Relaxed structures: Sn6Si5C

In Sn6Si5C, one Si atom in 15 (site 5 of 5) was replaced by P or Co. All runs used one cell of 36 atoms, in which the atoms and the lattice relaxed.

Sn6Si5C (Cm), relaxed in HSE06:
{"group": "Cm", "cell": {"a": 15.331, "b": 4.083, "c": 9.908, "beta": 105.91}, "sites": [["C", "2a", 0.2622, 0.5, 0.5782], ["Si", "2a", 0.0351, 0, 0.6132], ["Si", "2a", 0.0626, 0.5, 0.0752], ["Si", "2a", 0.3778, 0, 0.3258], ["Si", "2a", 0.4222, 0, 0.9054], ["Si", "2a", 0.4607, 0.5, 0.3766], ["Sn", "2a", 0.0817, 0, 0.2397], ["Sn", "2a", 0.144, 0.5, 0.6713], ["Sn", "2a", 0.1931, 0.5, 0.9625], ["Sn", "2a", 0.2507, 0, 0.4563], ["Sn", "2a", 0.3109, 0, 0.0583], ["Sn", "2a", 0.3991, 0.5, 0.7374]]}

P substituting for Si (site 5 of 5) in Sn6Si5C (Cm), 1 in 15, relaxed in r2SCAN:
36
Lattice="-7.6416 -6.1841 0.0148 7.6416 -6.1841 -0.0148 -2.7222 0 9.5392" pbc="T T T"
Sn 4.569 -8.245 0.537
Sn -3.066 -6.205 0.565
Sn 4.576 -4.101 0.551
Si 0.766 -10.293 0.733
Si 0.766 -6.198 0.733
Si 0.698 -2.061 0.712
Sn 0.607 -8.245 2.304
Sn -7.05 -6.174 2.295
Sn 0.591 -4.132 2.28
Si -2.77 -10.298 3.112
Si -2.77 -6.193 3.112
Si -2.736 -2.061 3.105
Si -1.638 -8.245 3.587
Si 5.999 -6.172 3.567
Si -1.642 -4.134 3.582
Sn 2.611 -8.245 4.369
Sn -5.052 -6.199 4.396
Sn 2.589 -4.108 4.381
C -5.201 -8.245 5.521
C 2.442 -6.209 5.51
C -5.2 -4.098 5.524
Si -1.132 -8.245 5.84
Si -8.753 -6.194 5.847
Si -1.112 -4.112 5.832
Sn 0.367 -10.299 6.388
Sn 0.367 -6.192 6.388
Sn 0.381 -2.061 6.393
Sn -3.534 -8.245 7.037
Sn 4.112 -6.152 7.012
Sn -3.53 -4.155 7.026
P -3.654 -2.061 8.626
Si -3.651 -10.299 8.656
Si -3.651 -6.192 8.656
Sn -7.347 -8.245 9.184
Sn 0.345 -6.162 9.164
Sn -7.296 -4.145 9.178

P substituting for Si (site 5 of 5) in Sn6Si5C (Cm), 1 in 15, relaxed in PBEsol:
36
Lattice="-7.6166 -6.134 0.0102 7.6166 -6.134 -0.0102 -2.7076 0 9.5233" pbc="T T T"
Sn 4.562 -8.179 0.555
Sn -3.05 -6.161 0.584
Sn 4.567 -4.062 0.574
Si 0.757 -10.207 0.722
Si 0.757 -6.15 0.722
Si 0.677 -2.045 0.702
Sn 0.616 -8.179 2.306
Sn -7.017 -6.124 2.288
Sn 0.6 -4.1 2.277
Si -2.763 -10.214 3.124
Si -2.763 -6.144 3.124
Si -2.723 -2.045 3.111
Si -1.624 -8.179 3.586
Si 5.989 -6.12 3.566
Si -1.628 -4.103 3.576
Sn 2.608 -8.179 4.372
Sn -5.039 -6.145 4.398
Sn 2.577 -4.078 4.387
C -5.176 -8.179 5.505
C 2.443 -6.156 5.496
C -5.173 -4.067 5.506
Si -1.125 -8.179 5.838
Si -8.721 -6.143 5.835
Si -1.104 -4.08 5.825
Sn 0.384 -10.217 6.369
Sn 0.384 -6.14 6.369
Sn 0.397 -2.045 6.376
Sn -3.522 -8.179 7.015
Sn 4.102 -6.104 6.993
Sn -3.514 -4.119 7.004
Si -3.644 -10.215 8.639
Si -3.644 -6.142 8.639
P -3.65 -2.045 8.604
Sn 0.34 -6.108 9.136
Sn -7.276 -4.115 9.146
Sn -7.339 -8.179 9.152

P substituting for Si (site 5 of 5) in Sn6Si5C (Cm), 1 in 15, relaxed in HSE06:
36
Lattice="-7.6169 -6.1784 0.0124 7.6169 -6.1784 -0.0124 -2.7106 0 9.5114" pbc="T T T"
Sn 4.557 -8.238 0.533
Sn -3.058 -6.199 0.564
Sn 4.559 -4.098 0.551
Si 0.766 -10.283 0.731
Si 0.766 -6.192 0.731
Si 0.698 -2.059 0.711
Sn 0.603 -8.238 2.293
Sn -7.029 -6.167 2.282
Sn 0.588 -4.13 2.27
Si -2.763 -10.289 3.106
Si -2.763 -6.187 3.106
Si -2.728 -2.059 3.096
Si -1.633 -8.238 3.577
Si 5.98 -6.167 3.559
Si -1.637 -4.131 3.571
Sn 2.596 -8.238 4.359
Sn -5.043 -6.194 4.385
Sn 2.574 -4.103 4.373
C -5.185 -8.238 5.503
C 2.436 -6.203 5.495
C -5.181 -4.094 5.507
Si -1.121 -8.238 5.826
Si -8.718 -6.189 5.831
Si -1.102 -4.108 5.819
Sn 0.371 -10.29 6.372
Sn 0.371 -6.186 6.372
Sn 0.385 -2.059 6.377
Sn -3.524 -8.238 7.012
Sn 4.097 -6.148 6.992
Sn -3.52 -4.149 7.004
Si -3.638 -10.289 8.625
Si -3.638 -6.187 8.625
P -3.638 -2.059 8.593
Sn 0.356 -6.157 9.141
Sn -7.312 -8.238 9.159
Sn -7.261 -4.141 9.153

Co substituting for Si (site 5 of 5) in Sn6Si5C (Cm), 1 in 15, relaxed in r2SCAN:
36
Lattice="-7.627 -5.9808 -0.014 7.627 -5.9808 0.014 -2.68 0 9.6982" pbc="T T T"
Sn -3.098 -6.003 0.545
Sn -2.556 -1.994 0.501
Sn 4.53 -3.965 0.559
Si 0.762 -9.971 0.692
Si 0.762 -5.978 0.692
Si 0.584 -1.994 0.909
Sn 0.577 -7.974 2.307
Sn -6.967 -5.92 2.398
Sn 0.66 -4.048 2.412
Si -2.776 -9.968 3.121
Si -2.776 -5.98 3.121
Si -2.722 -1.994 3.11
Si -1.631 -7.974 3.638
Si 6.03 -5.96 3.679
Si -1.597 -4.008 3.665
Sn 2.594 -7.974 4.367
Sn -5.01 -5.966 4.465
Sn 2.617 -4.002 4.479
C 2.438 -6.007 5.607
C -5.189 -3.961 5.593
C -5.188 -7.974 5.653
Si -1.167 -7.974 5.908
Si -8.798 -5.947 5.927
Si -1.171 -4.021 5.941
Sn 0.384 -9.949 6.518
Sn 0.384 -6 6.518
Sn 0.344 -1.994 6.48
Sn -3.57 -3.783 7.148
Sn -3.524 -7.974 7.187
Sn 4.057 -6.185 7.162
Si -3.632 -10.059 8.788
Si -3.632 -5.889 8.788
Co -3.269 -1.994 8.798
Sn -7.504 -7.974 9.259
Sn 0.408 -6.154 9.315
Sn -7.219 -3.814 9.301

Co substituting for Si (site 5 of 5) in Sn6Si5C (Cm), 1 in 15, relaxed in PBEsol (doubtful: this method may have relaxed the cell to another structure than the given one):
36
Lattice="-7.499 -5.9085 0.0473 7.499 -5.9085 -0.0473 -2.7131 0 9.7693" pbc="T T T"
Sn -3.218 -6.117 0.498
Sn 4.281 -3.731 0.45
Sn -2.417 -1.97 0.493
Si 0.723 -9.832 0.681
Si 0.723 -5.925 0.681
Si 0.488 -1.97 1.198
Sn 0.563 -7.878 2.338
Sn 0.689 -4.116 2.507
Sn -6.81 -5.732 2.554
Si -2.798 -9.817 3.072
Si -2.798 -5.939 3.072
Si -2.703 -1.97 3.091
Si 5.879 -5.856 3.591
Si -1.62 -3.992 3.639
Si -1.638 -7.878 3.664
Sn 2.558 -7.878 4.403
Sn -4.883 -5.859 4.609
Sn 2.616 -3.989 4.562
C -5.102 -7.878 5.723
C 2.428 -5.975 5.678
C -5.071 -3.873 5.725
Si -1.19 -7.878 5.937
Si -1.212 -4.033 5.913
Si -8.711 -5.815 5.96
Sn 0.282 -1.97 6.322
Sn 0.379 -9.818 6.561
Sn 0.379 -5.938 6.561
Sn 4.025 -6.163 7.242
Sn -3.486 -7.878 7.276
Sn -3.474 -3.684 7.289
Si -3.723 -9.937 8.882
Si -3.723 -5.819 8.882
Co -3.036 -1.97 8.995
Sn -0.395 -1.97 9.042
Sn 0.329 -6.104 9.356
Sn -7.17 -3.744 9.403

Co substituting for Si (site 5 of 5) in Sn6Si5C (Cm), 1 in 15, relaxed in HSE06:
36
Lattice="-7.609 -5.939 -0.0249 7.609 -5.939 0.0249 -2.6598 0 9.6951" pbc="T T T"
Sn -3.091 -5.955 0.545
Sn -2.511 -1.98 0.497
Sn 4.518 -3.943 0.57
Si 0.762 -9.907 0.686
Si 0.762 -5.931 0.686
Si 0.589 -1.98 0.946
Sn 0.571 -7.919 2.299
Sn -6.935 -5.866 2.405
Sn 0.674 -4.032 2.43
Si -2.769 -9.903 3.116
Si -2.769 -5.935 3.116
Si -2.71 -1.98 3.097
Si -1.624 -7.919 3.635
Si 6.027 -5.919 3.693
Si -1.582 -3.979 3.668
Sn 2.585 -7.919 4.355
Sn -4.992 -5.921 4.465
Sn 2.617 -3.978 4.489
C 2.431 -5.972 5.604
C -5.178 -3.927 5.579
C -5.167 -7.919 5.654
Si -1.168 -7.919 5.905
Si -8.777 -5.908 5.918
Si -1.168 -3.99 5.942
Sn 0.389 -9.877 6.518
Sn 0.389 -5.961 6.518
Sn 0.354 -1.98 6.487
Sn -3.573 -3.731 7.127
Sn -3.517 -7.919 7.191
Sn 4.036 -6.167 7.152
Si -3.614 -10.013 8.78
Si -3.614 -5.825 8.78
Co -3.187 -1.98 8.796
Sn -7.48 -7.919 9.248
Sn 0.421 -6.137 9.308
Sn -7.188 -3.762 9.284
